Trigonal Ta2Mo2S7Te from first principles

This crystal was derived from Ta2W2S7Te (P3m1; itself made from WS2 by substitution) by replacing W by Mo.

VASP relaxed the cell in r2SCAN+D3(BJ), with PBE PAW potentials (S, Mo_sv, Te, Ta_pv), a 450 eV cutoff, Gaussian smearing of 0.1 eV. That geometry also served for the hybrid HSE06+D3(BJ) (VASP).

Computing times, on virtual CPUs of a shared AMD EPYC server
Method | k-points | One run
r2SCAN+D3(BJ) (VASP) | 11×11×1 | 4.5 min on 4 CPUs
r2SCAN (VASP) | 11×11×1 | 24 min on 2 CPUs
HSE06+D3(BJ) (VASP) | 10×10×1 | 24 min on 16 CPUs
One run is the wall time to compute the 12-atom cell from scratch, at fixed geometry with those k-points, plus any analysis of its bands, orbitals and charges, which differs between methods. HSE06+D3(BJ) (VASP) takes its exact exchange from every second k-point along each axis.

The formation energy's elemental references include the S8 molecule. HSE06+D3(BJ) tends to make a metal's bands too wide and its moments too large, so a GGA is often nearer to measurement. The density of states is a broadened average over interpolated bands, and can be 20% or more from the value at the Fermi level itself.

The crystal is trigonal (P3m1). Its primitive cell in fractional coordinates:
a, b, c = 3.291, 3.291, 24.983 Å; α, β, γ = 90°, 90°, 120°
S 0.6667 0.3333 0.3152
S 0.6667 0.3333 0.4401
S 0 0 0.1949
S 0.6667 0.3333 0.8074
S 0 0 0.5618
S 0.6667 0.3333 0.9289
S 0 0 0.6867
Te 0 0 0.0591
Ta 0 0 0.3777
Ta 0.6667 0.3333 0.6241
Mo 0.6667 0.3333 0.1359
Mo 0 0 0.8682

Property | r2SCAN+D3(BJ) | HSE06+D3(BJ)
Formation energy (eV/atom) | −1.033 | n/a
Volume per atom (Å³) | 19.52 | n/a
Density of states within 0.4 eV of E_F (states/eV per atom) | 0.35 | 0.29

It has no band gap in r2SCAN+D3(BJ), and the states at the Fermi level are mainly Ta d and S p. It has none in HSE06+D3(BJ) either.